Relaxed structures: Ta6C3N

In Ta6C3N, one C atom in 12 (site 3 of 3) was replaced by B or Ge. All runs used one cell of 40 atoms, in which the atoms and the lattice relaxed.

Ta6C3N (R3), relaxed in r2SCAN+SOC:
{"group": "R3", "cell": {"a": 5.398, "c": 15.02}, "sites": [["C", "3a", 0, 0, 0.0903], ["C", "3a", 0, 0, 0.5896], ["C", "3a", 0, 0, 0.9102], ["N", "3a", 0, 0, 0.4087], ["Ta", "9b", 0.0023, 0.6749, 0.5], ["Ta", "9b", 0.0067, 0.3399, 0.6667]]}

B substituting for C (site 3 of 3) in Ta6C3N (R3), 1 in 12, relaxed in r2SCAN:
{"group": "R3", "cell": {"a": 10.833, "c": 15.005}, "sites": [["B", "3a", 0, 0, 0.0889], ["C", "3a", 0, 0, 0.5896], ["C", "3a", 0, 0, 0.9114], ["C", "9b", 0.1665, 0.8327, 0.2436], ["C", "9b", 0.1666, 0.3334, 0.4239], ["C", "9b", 0.1668, 0.334, 0.9231], ["N", "3a", 0, 0, 0.4084], ["N", "9b", 0.0018, 0.5005, 0.4086], ["Ta", "9b", 0.0035, 0.8334, 0.3336], ["Ta", "9b", 0.0035, 0.1687, 0.8337], ["Ta", "9b", 0.0038, 0.3333, 0.3333], ["Ta", "9b", 0.004, 0.6701, 0.8333], ["Ta", "9b", 0.1623, 0.4929, 0.8333], ["Ta", "9b", 0.1632, 0.0008, 0.4999], ["Ta", "9b", 0.1671, 0.1647, 0.9991], ["Ta", "9b", 0.1675, 0.6704, 0.3335]]}

B substituting for C (site 3 of 3) in Ta6C3N (R3), 1 in 12, relaxed in PBEsol:
{"group": "R3", "cell": {"a": 10.77, "c": 14.966}, "sites": [["B", "3a", 0, 0, 0.0886], ["C", "3a", 0, 0, 0.5895], ["C", "3a", 0, 0, 0.9118], ["C", "9b", 0, 0.5, 0.0903], ["C", "9b", 0.1667, 0.8327, 0.2439], ["C", "9b", 0.1668, 0.334, 0.9229], ["N", "3a", 0, 0, 0.409], ["N", "9b", 0.0017, 0.5004, 0.4091], ["Ta", "9b", 0.0038, 0.169, 0.8337], ["Ta", "9b", 0.0039, 0.8338, 0.3335], ["Ta", "9b", 0.004, 0.3336, 0.3333], ["Ta", "9b", 0.0044, 0.6703, 0.8333], ["Ta", "9b", 0.1622, 0.4925, 0.8333], ["Ta", "9b", 0.1627, 0.0006, 0.4999], ["Ta", "9b", 0.1673, 0.1648, 0.9989], ["Ta", "9b", 0.1674, 0.6705, 0.3335]]}

B substituting for C (site 3 of 3) in Ta6C3N (R3), 1 in 12, relaxed in r2SCAN+SOC:
{"group": "R3", "cell": {"a": 10.828, "c": 14.999}, "sites": [["B", "3a", 0, 0, 0.0889], ["C", "3a", 0, 0, 0.5896], ["C", "3a", 0, 0, 0.9114], ["C", "9b", 0.1664, 0.8326, 0.2436], ["C", "9b", 0.1666, 0.3334, 0.4239], ["C", "9b", 0.1668, 0.334, 0.9231], ["N", "3a", 0, 0, 0.4084], ["N", "9b", 0.0018, 0.5004, 0.4086], ["Ta", "9b", 0.0035, 0.8334, 0.3336], ["Ta", "9b", 0.0035, 0.1687, 0.8338], ["Ta", "9b", 0.0038, 0.3334, 0.3333], ["Ta", "9b", 0.004, 0.6701, 0.8333], ["Ta", "9b", 0.1623, 0.4929, 0.8334], ["Ta", "9b", 0.1633, 0.0008, 0.4999], ["Ta", "9b", 0.1671, 0.1647, 0.9991], ["Ta", "9b", 0.1675, 0.6704, 0.3335]]}

Ge substituting for C (site 3 of 3) in Ta6C3N (R3), 1 in 12, relaxed in r2SCAN:
{"group": "R3", "cell": {"a": 10.927, "c": 15.123}, "sites": [["C", "3a", 0, 0, 0.5886], ["C", "3a", 0, 0, 0.9119], ["C", "9b", 0.0001, 0.5022, 0.0904], ["C", "9b", 0.0009, 0.4992, 0.5909], ["C", "9b", 0.1682, 0.83, 0.2442], ["Ge", "3a", 0, 0, 0.0949], ["N", "3a", 0, 0, 0.4071], ["N", "9b", 0.006, 0.5035, 0.4084], ["Ta", "9b", 0.0006, 0.165, 0.8331], ["Ta", "9b", 0.0009, 0.6629, 0.4991], ["Ta", "9b", 0.0012, 0.1616, 0.499], ["Ta", "9b", 0.0041, 0.8344, 0.3336], ["Ta", "9b", 0.0062, 0.3349, 0.3353], ["Ta", "9b", 0.1434, 0.4734, 0.8389], ["Ta", "9b", 0.1628, 0.675, 0.6585], ["Ta", "9b", 0.1689, 0.1642, 0.666]]}

Ge substituting for C (site 3 of 3) in Ta6C3N (R3), 1 in 12, relaxed in PBEsol:
{"group": "R3", "cell": {"a": 10.862, "c": 15.084}, "sites": [["C", "3a", 0, 0, 0.5886], ["C", "3a", 0, 0, 0.9128], ["C", "9b", 0.0001, 0.5023, 0.0902], ["C", "9b", 0.001, 0.4993, 0.5906], ["C", "9b", 0.1684, 0.8299, 0.2447], ["Ge", "3a", 0, 0, 0.0949], ["N", "3a", 0, 0, 0.4076], ["N", "9b", 0.0059, 0.503, 0.4088], ["Ta", "9b", 0.001, 0.1652, 0.8331], ["Ta", "9b", 0.0016, 0.1613, 0.499], ["Ta", "9b", 0.0046, 0.8345, 0.3333], ["Ta", "9b", 0.0048, 0.6714, 0.8324], ["Ta", "9b", 0.0062, 0.3346, 0.3351], ["Ta", "9b", 0.1427, 0.4728, 0.8382], ["Ta", "9b", 0.1627, 0.6752, 0.6587], ["Ta", "9b", 0.1689, 0.1642, 0.6663]]}

Ge substituting for C (site 3 of 3) in Ta6C3N (R3), 1 in 12, relaxed in r2SCAN+SOC:
{"group": "R3", "cell": {"a": 10.922, "c": 15.119}, "sites": [["C", "3a", 0, 0, 0.5885], ["C", "3a", 0, 0, 0.9119], ["C", "9b", 0, 0.5021, 0.0904], ["C", "9b", 0.0009, 0.4992, 0.5909], ["C", "9b", 0.1683, 0.83, 0.2442], ["Ge", "3a", 0, 0, 0.0951], ["N", "3a", 0, 0, 0.407], ["N", "9b", 0.006, 0.5035, 0.4084], ["Ta", "9b", 0.0007, 0.1651, 0.8332], ["Ta", "9b", 0.0009, 0.663, 0.499], ["Ta", "9b", 0.0012, 0.1616, 0.499], ["Ta", "9b", 0.0041, 0.8343, 0.3336], ["Ta", "9b", 0.0063, 0.3349, 0.3354], ["Ta", "9b", 0.1433, 0.4733, 0.8389], ["Ta", "9b", 0.1628, 0.6749, 0.6586], ["Ta", "9b", 0.1688, 0.1641, 0.666]]}
